Tetragonal CaZn2O3 from first principles

CaZn2O3 was modelled from MgZn2O3 (I-4m2; itself made from ZnO by substitution) by replacing Mg by Ca.

Method
The geometry is from r2SCAN (VASP, 520 eV cutoff) under symmetry constraints. Single-point runs followed with G0W0@PBE (VASP). Values from PBEsol (VASP) and the machine-learned potential MACE-MPA-0 follow a separate relaxation.

Computing times, on virtual CPUs of a shared Intel Xeon server
Method | k-points | One run
r2SCAN (VASP) | 7×7×7 | not given
r2SCAN (GPAW) | 7×7×7 | 4.3 min on 8 CPUs
PBEsol (VASP) | 7×7×7 | not given
MS2 (GPAW) | 7×7×7 | 6.4 min on 6 CPUs
HSE06@PBE (GPAW) | 4×4×4 | 12 min on 2 CPUs
G0W0@PBE (VASP) | 3×3×3 | not given
MACE-MPA-0 | n/a | under 1 s on 1 CPU
One run is the wall time to compute the 6-atom cell from scratch, at fixed geometry with those k-points, plus any analysis of its bands, orbitals and charges, which differs between methods.

The G0W0@PBE gap is rough, as its k-mesh is coarse.

Structure
data_CaZn2O3
_symmetry_space_group_name_H-M 'I-4m2'
_symmetry_Int_Tables_number 119
_cell_length_a 3.436
_cell_length_b 3.436
_cell_length_c 13.743
_cell_angle_alpha 90
_cell_angle_beta 90
_cell_angle_gamma 90
loop_
_atom_site_label
_atom_site_fract_x
_atom_site_fract_y
_atom_site_fract_z
O1 0 0.5 0.25
O2 0.5 0 0.1015
Ca1 0 0 0.5
Zn1 0 0 0.1768

Ca has 4 O at 2.21 Å; Zn has 4 O at 1.99 to 2.01 Å.

Properties
Property | Method and value
Band gap (eV) | r2SCAN gives 1.89, G0W0@PBE gives 2.78, PBEsol gives 1.42
Formation energy (eV/atom) | r2SCAN gives −2.060, PBEsol gives −1.905, MACE-MPA-0 gives −1.978
Volume per atom (Å³) | r2SCAN gives 13.52, PBEsol gives 13.40, MACE-MPA-0 gives 14.07
Mean static permittivity | PBEsol gives 9.0
Bulk modulus (GPa) | PBEsol gives 117, MACE-MPA-0 gives 96
Harmonic-mean electron mass (m_e) | r2SCAN gives 0.289, PBEsol gives 0.261
Mean electronic permittivity | PBEsol gives 4.33

In r2SCAN the gap is indirect; the valence edge is mainly O p and Zn d; the conduction edge is mainly Zn s and O s.

Stability
At 0 K, PBEsol finds no imaginary vibration at the zone centre.